Relaxed structures: Al2B2N3As

In Al2B2N3As, every Al atom was replaced by Ga or In. Each began in the structure of Al2B2N3As, and the atoms and the lattice relaxed within its symmetry.

Al2B2N3As (Pmm2), unstable to distortion according to a learned potential, relaxed in PBE (VASP):
{"group": "Pmm2", "cell": {"a": 2.821, "b": 3.115, "c": 9.212}, "sites": [["Al", "1a", 0, 0, 0.4641], ["Al", "1d", 0.5, 0.5, 0.7024], ["As", "1b", 0, 0.5, 0.9242], ["B", "1a", 0, 0, 0.0677], ["B", "1d", 0.5, 0.5, 0.2521], ["N", "1b", 0, 0.5, 0.3407], ["N", "1c", 0.5, 0, 0.157], ["N", "1c", 0.5, 0, 0.5917]]}

Al2B2N3As (Pmm2), unstable to distortion according to a learned potential, relaxed in r2SCAN+rVV10 (VASP):
{"group": "Pmm2", "cell": {"a": 2.812, "b": 3.095, "c": 9.117}, "sites": [["Al", "1a", 0, 0, 0.4651], ["Al", "1d", 0.5, 0.5, 0.7021], ["As", "1b", 0, 0.5, 0.923], ["B", "1a", 0, 0, 0.0664], ["B", "1d", 0.5, 0.5, 0.2524], ["N", "1b", 0, 0.5, 0.3419], ["N", "1c", 0.5, 0, 0.1569], ["N", "1c", 0.5, 0, 0.5921]]}

Ga2B2N3As (Pmm2), unstable to distortion according to a learned potential, relaxed in PBE (VASP):
{"group": "Pmm2", "cell": {"a": 2.704, "b": 2.944, "c": 12.546}, "sites": [["As", "1b", 0, 0.5, 0.9941], ["B", "1a", 0, 0, 0.1242], ["B", "1d", 0.5, 0.5, 0.2629], ["Ga", "1a", 0, 0, 0.4314], ["Ga", "1d", 0.5, 0.5, 0.6401], ["N", "1b", 0, 0.5, 0.3264], ["N", "1c", 0.5, 0, 0.188], ["N", "1c", 0.5, 0, 0.5328]]}

In2B2N3As (Pmm2), unstable to distortion according to a learned potential, relaxed in PBE (VASP):
{"group": "Pmm2", "cell": {"a": 2.758, "b": 3.093, "c": 13.138}, "sites": [["As", "1b", 0, 0.5, 0.9984], ["B", "1a", 0, 0, 0.1198], ["B", "1d", 0.5, 0.5, 0.2516], ["In", "1a", 0, 0, 0.4277], ["In", "1d", 0.5, 0.5, 0.6687], ["N", "1b", 0, 0.5, 0.3084], ["N", "1c", 0.5, 0, 0.1794], ["N", "1c", 0.5, 0, 0.546]]}

In2B2N3As (Pmm2), unstable to distortion according to a learned potential, relaxed in r2SCAN+rVV10 (VASP):
{"group": "Pmm2", "cell": {"a": 2.744, "b": 3.063, "c": 12.622}, "sites": [["As", "1b", 0, 0.5, 0.9877], ["B", "1a", 0, 0, 0.1133], ["B", "1d", 0.5, 0.5, 0.2501], ["In", "1a", 0, 0, 0.4319], ["In", "1d", 0.5, 0.5, 0.6789], ["N", "1b", 0, 0.5, 0.3094], ["N", "1c", 0.5, 0, 0.1755], ["N", "1c", 0.5, 0, 0.5532]]}

Ga2B2N3As (Pmm2), held on the lattice of Al2B2N3As, relaxed in PBE (VASP):
{"group": "Pmm2", "cell": {"a": 2.822, "b": 3.114, "c": 9.212}, "sites": [["As", "1b", 0, 0.5, 0.9309], ["B", "1a", 0, 0, 0.0691], ["B", "1d", 0.5, 0.5, 0.2464], ["Ga", "1a", 0, 0, 0.4588], ["Ga", "1d", 0.5, 0.5, 0.7126], ["N", "1b", 0, 0.5, 0.3316], ["N", "1c", 0.5, 0, 0.1563], ["N", "1c", 0.5, 0, 0.5943]]}
